Relaxed structures: MnFe2Co

Biaxial strain was applied to MnFe2Co in the (100) plane. Positive strain is tensile. Indices refer to the conventional cell of the ordered crystal (Cmmm). The atoms and the rest of the lattice relaxed, so that the only stress is the imposed one.

MnFe2Co (Cmmm), +1.5% biaxial strain in the (100) plane, spin-polarized, relaxed in PBEsol (Quantum ESPRESSO):
{"group": "Cmmm", "cell": {"a": 2.719, "b": 4.009, "c": 8.051}, "sites": [["Co", "2b", 0, 0.5, 0], ["Fe", "4k", 0, 0, 0.2503], ["Mn", "2c", 0, 0.5, 0.5]]}

MnFe2Co (Cmmm), +3% biaxial strain in the (100) plane, spin-polarized, relaxed in PBEsol (Quantum ESPRESSO):
{"group": "Cmmm", "cell": {"a": 2.678, "b": 4.068, "c": 8.17}, "sites": [["Co", "2b", 0, 0.5, 0], ["Fe", "4k", 0, 0, 0.2504], ["Mn", "2c", 0, 0.5, 0.5]]}

MnFe2Co (Cmmm), +4.5% biaxial strain in the (100) plane, spin-polarized, relaxed in PBEsol (Quantum ESPRESSO):
{"group": "Cmmm", "cell": {"a": 2.642, "b": 4.128, "c": 8.289}, "sites": [["Co", "2b", 0, 0.5, 0], ["Fe", "4k", 0, 0, 0.2504], ["Mn", "2c", 0, 0.5, 0.5]]}

MnFe2Co (Cmmm), +4.5% biaxial strain in the (100) plane, other dimensions held, spin-polarized, relaxed in PBEsol (Quantum ESPRESSO):
{"group": "Cmmm", "cell": {"a": 2.763, "b": 4.128, "c": 8.289}, "sites": [["Co", "2b", 0, 0.5, 0], ["Fe", "4k", 0, 0, 0.2502], ["Mn", "2c", 0, 0.5, 0.5]]}
